Computed properties of ZrGe2Si3N8 (C2/m)

ZrGe2Si3N8 was modelled from Hf3Si3N8 (R-3m; itself made from Si3N4 by substitution) by replacing Hf by Ge, then replacing 33.3% of the Ge by Zr in an ordered pattern.

The geometry is from PBE (GPAW, 850 eV cutoff) under symmetry constraints. Single-point runs followed with the hybrid HSE06@PBE (GPAW) and rSCAN (VASP). Values from the machine-learned potential MACE-MPA-0 follow a separate relaxation.

Computing times, on virtual CPUs of a shared server
Method | k-points | One run
PBE (GPAW) | 7×7×7 | 6.2 min on 8 CPUs
rSCAN (VASP) | 7×7×7 | not given
HSE06@PBE (GPAW) | 4×4×4 | 11 min on 6 CPUs
MACE-MPA-0 | n/a | under 1 s on 1 CPU
One run is the wall time to compute the 14-atom cell from scratch, at fixed geometry with those k-points, plus any analysis of its bands, orbitals and charges, which differs between methods.

Monoclinic, C2/m (No. 12), with a = 10.104 Å, b = 5.815 Å, c = 5.843 Å, β = 125.1°
N 8j (0.0004, 0.247, 0.232), 4i (0.7436, 0, 0.254), 4i (0.2380, 0, 0.246)
Si 2a (0, 0, 0), 4i (0.3788, 0, 0.115)
Zr 2c (0, 0, 1/2)
Ge 4f (1/4, 1/4, 1/2)

Zr has 6 N at 2.12 to 2.13 Å; Ge has 6 N at 2.02 to 2.07 Å.

Band gap (eV): PBE gives 1.16, HSE06@PBE gives 2.33, rSCAN gives 1.61
Formation energy (eV/atom): PBE gives −0.444, MACE-MPA-0 gives −0.494
Volume per atom (Å³): PBE gives 10.04, MACE-MPA-0 gives 10.04
Bulk modulus (GPa): MACE-MPA-0 gives 221
Harmonic-mean electron mass (m_e): PBE gives 0.355

In PBE the gap is nearly direct; the valence edge is mainly N p. Local-orbital LDA in the program SIESTA disagrees on the formation energy, giving −1.079 eV/atom.

At 0 K, MACE-MPA-0 finds no imaginary vibration at the zone centre.